Crystal record: Bi2As2SeTe5 (P2/m)

This crystal was modelled from Bi2Sb2SeTe5 (P2/m; itself made from Sb2Te3 by substitution) by replacing Sb by As.

How was it computed?
The geometry is from PBE+D3(BJ) (VASP, 450 eV cutoff) under symmetry constraints. Values from the machine-learned potential PET-OMAD-S+D3(BJ) follow a separate relaxation.

Computing times, on virtual CPUs of a shared server
Method | k-points | One run
PBE+D3(BJ) (VASP) | 3×6×2 | 3.7 min on 1 CPU
HSE06 (VASP) | 2×3×1 | 5.5 min on 1 CPU
PET-OMAD-S+D3(BJ) | n/a | under 1 s on 1 CPU
One run is the wall time to compute the 10-atom cell from scratch, at fixed geometry with those k-points, plus any analysis of its bands, orbitals and charges, which differs between methods.

Where are the atoms?
The crystal is monoclinic (P2/m). Its primitive cell in POSCAR format:
Bi2As2SeTe5
1.0
7.27 0 0.0208
0 4.1658 0
-2.3963 0 9.8251
Se As Te Bi
1 2 5 2
Direct
0.5 0.5 0
0.6024 0 0.8211
0.3976 0 0.1789
0.7499 0 0.3753
0.2501 0 0.6247
0 0 0
0.3009 0.5 0.3381
0.6991 0.5 0.6619
0.1215 0.5 0.8035
0.8785 0.5 0.1965

Bi has 1 Se at 2.99 and 5 Te at 3.05 to 3.14 Å.

What does the calculation predict?
Method | Formation energy (eV/atom) | Volume per atom (Å³) | Bulk modulus (GPa)
PBE+D3(BJ) | −0.105 | 29.78 | n/a
PET-OMAD-S+D3(BJ) | −0.116 | 27.70 | 47

It has no band gap in PBE+D3(BJ). mBJ in the program VASP has no result, as it failed a test of convergence.

What is known of its stability?
At 0 K, PET-OMAD-S+D3(BJ) finds it unstable, with imaginary vibration in a supercell of 80 atoms (down to 29i cm⁻¹).